Relaxed structures: Ag3NO3Se

In Ag3NO3Se, one Se atom in 4 was replaced by P or Ge. All runs used one cell of 32 atoms, in which the atoms and the lattice relaxed.

P substituting for Se in Ag3NO3Se (R3c), 1 in 4, spin-polarized, relaxed in r2SCAN:
{"group": "R3", "cell": {"a": 8.41, "c": 22.812}, "sites": [["Ag", "9b", 0.0502, 0.2642, 0.7474], ["Ag", "9b", 0.0602, 0.8059, 0.4951], ["Ag", "9b", 0.0602, 0.2618, 0.2524], ["Ag", "9b", 0.0658, 0.802, 0.9995], ["N", "3a", 0, 0, 0.2184], ["N", "3a", 0, 0, 0.4589], ["N", "3a", 0, 0, 0.7156], ["N", "3a", 0, 0, 0.9647], ["O", "9b", 0.063, 0.8662, 0.3641], ["O", "9b", 0.0649, 0.8569, 0.861], ["O", "9b", 0.0802, 0.2105, 0.6118], ["O", "9b", 0.0813, 0.2115, 0.115], ["P", "3a", 0, 0, 0.3862], ["Se", "3a", 0, 0, 0.1427], ["Se", "3a", 0, 0, 0.6401], ["Se", "3a", 0, 0, 0.8889]]}

P substituting for Se in Ag3NO3Se (R3c), 1 in 4, spin-polarized, relaxed in PBEsol:
{"group": "R3", "cell": {"a": 8.314, "c": 23.023}, "sites": [["Ag", "9b", 0.1235, 0.4044, 0.9193], ["Ag", "9b", 0.136, 0.4063, 0.4153], ["Ag", "9b", 0.14, 0.7358, 0.6677], ["Ag", "9b", 0.1451, 0.7313, 0.1721], ["N", "3a", 0, 0, 0.0343], ["N", "3a", 0, 0, 0.2833], ["N", "3a", 0, 0, 0.5418], ["N", "3a", 0, 0, 0.7817], ["O", "9b", 0.1813, 0.7252, 0.8046], ["O", "9b", 0.1927, 0.7248, 0.3029], ["O", "9b", 0.1943, 0.4529, 0.0537], ["O", "9b", 0.195, 0.4516, 0.5516], ["P", "3a", 0, 0, 0.6143], ["Se", "3a", 0, 0, 0.1107], ["Se", "3a", 0, 0, 0.3593], ["Se", "3a", 0, 0, 0.8579]]}

Ge substituting for Se in Ag3NO3Se (R3c), 1 in 4, spin-polarized, relaxed in r2SCAN:
{"group": "R3", "cell": {"a": 8.483, "c": 22.327}, "sites": [["Ag", "9b", 0.0409, 0.2643, 0.7445], ["Ag", "9b", 0.0479, 0.7913, 0.4973], ["Ag", "9b", 0.0542, 0.2569, 0.2589], ["Ag", "9b", 0.0545, 0.7968, 0.9997], ["Ge", "3a", 0, 0, 0.3874], ["N", "3a", 0, 0, 0.2223], ["N", "3a", 0, 0, 0.4705], ["N", "3a", 0, 0, 0.7123], ["N", "3a", 0, 0, 0.9635], ["O", "9b", 0.0764, 0.8511, 0.3644], ["O", "9b", 0.0779, 0.8694, 0.8571], ["O", "9b", 0.0841, 0.2106, 0.1165], ["O", "9b", 0.0859, 0.2093, 0.6055], ["Se", "3a", 0, 0, 0.1451], ["Se", "3a", 0, 0, 0.6356], ["Se", "3a", 0, 0, 0.886]]}

Ge substituting for Se in Ag3NO3Se (R3c), 1 in 4, spin-polarized, relaxed in PBEsol (doubtful):
{"group": "R3", "cell": {"a": 8.361, "c": 22.665}, "sites": [["Ag", "9b", 0.0366, 0.2614, 0.7457], ["Ag", "9b", 0.0576, 0.7978, 0.9984], ["Ag", "9b", 0.06, 0.8054, 0.4975], ["Ag", "9b", 0.062, 0.2579, 0.2547], ["Ge", "3a", 0, 0, 0.3848], ["N", "3a", 0, 0, 0.2199], ["N", "3a", 0, 0, 0.4667], ["N", "3a", 0, 0, 0.7178], ["N", "3a", 0, 0, 0.9666], ["O", "9b", 0.0663, 0.8552, 0.8608], ["O", "9b", 0.0778, 0.2129, 0.6118], ["O", "9b", 0.0799, 0.852, 0.3587], ["O", "9b", 0.0806, 0.2154, 0.1148], ["Se", "3a", 0, 0, 0.142], ["Se", "3a", 0, 0, 0.6404], ["Se", "3a", 0, 0, 0.8887]]}
